Tetragonal Pb2Ti2O5 from first principles

This crystal was derived from Sr2Ti2O5 (P4/mmm) by replacing Sr by Pb.

Method
We optimised the atoms and lattice with plane-wave r2SCAN in our DFT code, keeping the symmetry. For comparison we relaxed it with the hybrid HSE06 (our DFT code), PBEsol (our DFT code) and PBEsol+U (VASP; U = 4.2 eV on Ti d).

Computing times, on virtual CPUs of a shared AMD EPYC server
Method | k-points | One run
r2SCAN (our DFT code) | 9×9×5 | 32 s on 1 CPU
r2SCAN (VASP) | 9×9×5 | not given
PBEsol (our DFT code) | 9×9×5 | 23 s on 1 CPU
PBEsol+U (VASP) | 9×9×5 | not given
LAK (VASP) | 9×9×5 | not given
HSE12s (our DFT code) | 9×9×5 | 72 s on 6 CPUs
HSE06 (our DFT code) | 9×9×5 | 42 s on 6 CPUs
PBEsol+DMFT (w2dynamics) | 10×10×6 | not given
One run is the wall time to compute the 9-atom cell from scratch, at fixed geometry with those k-points, plus any analysis of its bands, orbitals and charges, which differs between methods. DMFT's k-points and times are for primitive cells, which can have fewer atoms, and one run covers its bands and all the iterations of its loop.

A machine-learned potential finds that this structure, once disturbed, distorts and gains at least 23 meV per atom. HSE06 tends to make a metal's bands too wide and its moments too large, so a GGA is often nearer to measurement. The density of states is a broadened average over interpolated bands, and can be 20% or more from the value at the Fermi level itself.

Structure
The crystal is tetragonal (P4/mmm). Its primitive cell in extended XYZ format, in Å:
9
Lattice="3.8776 0 0 0 3.8776 0 0 0 8.3175" pbc="T T T"
O 1.939 1.939 0
O 0 1.939 2.04
O 0 1.939 6.278
O 1.939 0 2.04
O 1.939 0 6.278
Ti 1.939 1.939 1.948
Ti 1.939 1.939 6.37
Pb 0 0 0
Pb 0 0 4.159

Properties
Property | r2SCAN | HSE06 | PBEsol | PBEsol+U
Formation energy (eV/atom) | −2.242 | −2.069 | −2.114 | n/a
Volume per atom (Å³) | 13.90 | 13.90 | 13.61 | 13.68
Bulk modulus (GPa) | 113 | n/a | 119 | n/a
Density of states at E_F (states/eV per atom) | 0.30 | 0.19 | 0.34 | 0.16
Shear modulus (GPa) | 54 | n/a | 57 | n/a
Debye temperature from elasticity (K) | 363 | n/a | 370 | n/a
Highest phonon at Γ (cm⁻¹) | n/a | 521 | 534 | n/a

It has no band gap in r2SCAN, and the states at the Fermi level are mainly Ti d. It has none in HSE12s or HSE06 either. Dynamical mean-field theory (PBEsol+DMFT in w2dynamics; U = 4.6 eV and J = 0.57 eV on Ti d; a static U of 8 eV on O p) describes the paramagnet at 600 K. Such results depend on U and J, and some true Mott insulators stay metals. The paramagnet is a Fermi liquid. It has a mass enhancement of 1.2 and no large unscreened d moment.

Stability
At 0 K, PBEsol finds it unstable, with imaginary vibration at the zone centre (down to 153i cm⁻¹).